Relaxed structures: InAl2BN4

Biaxial strain was applied to InAl2BN4 in the (001) plane. Positive strain is tensile. The atoms and the rest of the lattice relaxed, so that the only stress is the imposed one.

InAl2BN4 (P-42m), relaxed in optB88-vdW (VASP):
{"group": "P-42m", "cell": {"a": 4.406, "c": 4.29}, "sites": [["Al", "2e", 0, 0.5, 0], ["B", "1b", 0.5, 0.5, 0.5], ["In", "1c", 0, 0, 0.5], ["N", "4n", 0.2921, 0.2921, 0.2559]]}

InAl2BN4 (P-42m), relaxed in MS2 (VASP):
{"group": "P-42m", "cell": {"a": 4.38, "c": 4.256}, "sites": [["Al", "2e", 0, 0.5, 0], ["B", "1b", 0.5, 0.5, 0.5], ["In", "1c", 0, 0, 0.5], ["N", "4n", 0.2928, 0.2928, 0.2559]]}

InAl2BN4 (P-42m), relaxed in PBEsol+D3(BJ) (SIESTA):
{"group": "P-42m", "cell": {"a": 4.365, "c": 4.262}, "sites": [["Al", "2e", 0, 0.5, 0], ["B", "1b", 0.5, 0.5, 0.5], ["In", "1c", 0, 0, 0.5], ["N", "4n", 0.2928, 0.2928, 0.2569]]}

InAl2BN4 (P-42m), +1% biaxial strain in the (001) plane, relaxed in r2SCAN (VASP):
{"group": "P-42m", "cell": {"a": 4.425, "c": 4.23}, "sites": [["Al", "2e", 0, 0.5, 0], ["B", "1b", 0.5, 0.5, 0.5], ["In", "1c", 0, 0, 0.5], ["N", "4n", 0.2908, 0.2908, 0.2553]]}

InAl2BN4 (P-42m), +1% biaxial strain in the (001) plane, relaxed in PBEsol (Quantum ESPRESSO):
{"group": "P-42m", "cell": {"a": 4.417, "c": 4.226}, "sites": [["Al", "2e", 0, 0.5, 0], ["B", "1b", 0.5, 0.5, 0.5], ["In", "1c", 0, 0, 0.5], ["N", "4n", 0.2919, 0.2919, 0.2578]]}

InAl2BN4 (P-42m), +1% biaxial strain in the (001) plane, relaxed in optB88-vdW (VASP):
{"group": "P-42m", "cell": {"a": 4.45, "c": 4.248}, "sites": [["Al", "2e", 0, 0.5, 0], ["B", "1b", 0.5, 0.5, 0.5], ["In", "1c", 0, 0, 0.5], ["N", "4n", 0.2918, 0.2918, 0.2557]]}

InAl2BN4 (P-42m), +1% biaxial strain in the (001) plane, relaxed in MS2 (VASP):
{"group": "P-42m", "cell": {"a": 4.423, "c": 4.214}, "sites": [["Al", "2e", 0, 0.5, 0], ["B", "1b", 0.5, 0.5, 0.5], ["In", "1c", 0, 0, 0.5], ["N", "4n", 0.2924, 0.2924, 0.2557]]}

InAl2BN4 (P-42m), +1% biaxial strain in the (001) plane, relaxed in PBEsol+D3(BJ) (SIESTA):
{"group": "P-42m", "cell": {"a": 4.408, "c": 4.217}, "sites": [["Al", "2e", 0, 0.5, 0], ["B", "1b", 0.5, 0.5, 0.5], ["In", "1c", 0, 0, 0.5], ["N", "4n", 0.2924, 0.2924, 0.2568]]}

InAl2BN4 (P-42m), +2% biaxial strain in the (001) plane, relaxed in r2SCAN (VASP):
{"group": "P-42m", "cell": {"a": 4.468, "c": 4.186}, "sites": [["Al", "2e", 0, 0.5, 0], ["B", "1b", 0.5, 0.5, 0.5], ["In", "1c", 0, 0, 0.5], ["N", "4n", 0.2904, 0.2904, 0.2551]]}

InAl2BN4 (P-42m), +2% biaxial strain in the (001) plane, relaxed in PBEsol (Quantum ESPRESSO):
{"group": "P-42m", "cell": {"a": 4.461, "c": 4.181}, "sites": [["Al", "2e", 0, 0.5, 0], ["B", "1b", 0.5, 0.5, 0.5], ["In", "1c", 0, 0, 0.5], ["N", "4n", 0.2915, 0.2915, 0.2577]]}

InAl2BN4 (P-42m), +2% biaxial strain in the (001) plane, relaxed in optB88-vdW (VASP):
{"group": "P-42m", "cell": {"a": 4.494, "c": 4.205}, "sites": [["Al", "2e", 0, 0.5, 0], ["B", "1b", 0.5, 0.5, 0.5], ["In", "1c", 0, 0, 0.5], ["N", "4n", 0.2914, 0.2914, 0.2556]]}

InAl2BN4 (P-42m), +2% biaxial strain in the (001) plane, relaxed in MS2 (VASP):
{"group": "P-42m", "cell": {"a": 4.467, "c": 4.169}, "sites": [["Al", "2e", 0, 0.5, 0], ["B", "1b", 0.5, 0.5, 0.5], ["In", "1c", 0, 0, 0.5], ["N", "4n", 0.292, 0.292, 0.2556]]}

InAl2BN4 (P-42m), +2% biaxial strain in the (001) plane, relaxed in PBEsol+D3(BJ) (SIESTA):
{"group": "P-42m", "cell": {"a": 4.452, "c": 4.171}, "sites": [["Al", "2e", 0, 0.5, 0], ["B", "1b", 0.5, 0.5, 0.5], ["In", "1c", 0, 0, 0.5], ["N", "4n", 0.292, 0.292, 0.2566]]}

InAl2BN4 (P-42m), +3% biaxial strain in the (001) plane, relaxed in r2SCAN (VASP):
{"group": "P-42m", "cell": {"a": 4.512, "c": 4.141}, "sites": [["Al", "2e", 0, 0.5, 0], ["B", "1b", 0.5, 0.5, 0.5], ["In", "1c", 0, 0, 0.5], ["N", "4n", 0.29, 0.29, 0.255]]}

InAl2BN4 (P-42m), +3% biaxial strain in the (001) plane, relaxed in PBEsol (Quantum ESPRESSO):
{"group": "P-42m", "cell": {"a": 4.504, "c": 4.134}, "sites": [["Al", "2e", 0, 0.5, 0], ["B", "1b", 0.5, 0.5, 0.5], ["In", "1c", 0, 0, 0.5], ["N", "4n", 0.2911, 0.2911, 0.2575]]}

InAl2BN4 (P-42m), +3% biaxial strain in the (001) plane, relaxed in optB88-vdW (VASP):
{"group": "P-42m", "cell": {"a": 4.538, "c": 4.16}, "sites": [["Al", "2e", 0, 0.5, 0], ["B", "1b", 0.5, 0.5, 0.5], ["In", "1c", 0, 0, 0.5], ["N", "4n", 0.291, 0.291, 0.2554]]}

InAl2BN4 (P-42m), +3% biaxial strain in the (001) plane, relaxed in MS2 (VASP):
{"group": "P-42m", "cell": {"a": 4.511, "c": 4.122}, "sites": [["Al", "2e", 0, 0.5, 0], ["B", "1b", 0.5, 0.5, 0.5], ["In", "1c", 0, 0, 0.5], ["N", "4n", 0.2916, 0.2916, 0.2554]]}

InAl2BN4 (P-42m), +3% biaxial strain in the (001) plane, relaxed in PBEsol+D3(BJ) (SIESTA):
{"group": "P-42m", "cell": {"a": 4.496, "c": 4.122}, "sites": [["Al", "2e", 0, 0.5, 0], ["B", "1b", 0.5, 0.5, 0.5], ["In", "1c", 0, 0, 0.5], ["N", "4n", 0.2916, 0.2916, 0.2565]]}

InAl2BN4 (P-42m), +3% biaxial strain in the (001) plane, other dimensions held, relaxed in r2SCAN (VASP):
{"group": "P-42m", "cell": {"a": 4.512, "c": 4.273}, "sites": [["Al", "2e", 0, 0.5, 0], ["B", "1b", 0.5, 0.5, 0.5], ["In", "1c", 0, 0, 0.5], ["N", "4n", 0.29, 0.29, 0.2552]]}

InAl2BN4 (P-42m), +3% biaxial strain in the (001) plane, other dimensions held, relaxed in PBEsol (Quantum ESPRESSO):
{"group": "P-42m", "cell": {"a": 4.504, "c": 4.27}, "sites": [["Al", "2e", 0, 0.5, 0], ["B", "1b", 0.5, 0.5, 0.5], ["In", "1c", 0, 0, 0.5], ["N", "4n", 0.2912, 0.2912, 0.2579]]}

InAl2BN4 (P-42m), +3% biaxial strain in the (001) plane, other dimensions held, relaxed in optB88-vdW (VASP):
{"group": "P-42m", "cell": {"a": 4.538, "c": 4.29}, "sites": [["Al", "2e", 0, 0.5, 0], ["B", "1b", 0.5, 0.5, 0.5], ["In", "1c", 0, 0, 0.5], ["N", "4n", 0.291, 0.291, 0.2557]]}

InAl2BN4 (P-42m), +3% biaxial strain in the (001) plane, other dimensions held, relaxed in MS2 (VASP):
{"group": "P-42m", "cell": {"a": 4.511, "c": 4.256}, "sites": [["Al", "2e", 0, 0.5, 0], ["B", "1b", 0.5, 0.5, 0.5], ["In", "1c", 0, 0, 0.5], ["N", "4n", 0.2916, 0.2916, 0.2558]]}

InAl2BN4 (P-42m), +3% biaxial strain in the (001) plane, other dimensions held, relaxed in PBEsol+D3(BJ) (SIESTA):
{"group": "P-42m", "cell": {"a": 4.496, "c": 4.262}, "sites": [["Al", "2e", 0, 0.5, 0], ["B", "1b", 0.5, 0.5, 0.5], ["In", "1c", 0, 0, 0.5], ["N", "4n", 0.2918, 0.2918, 0.2569]]}
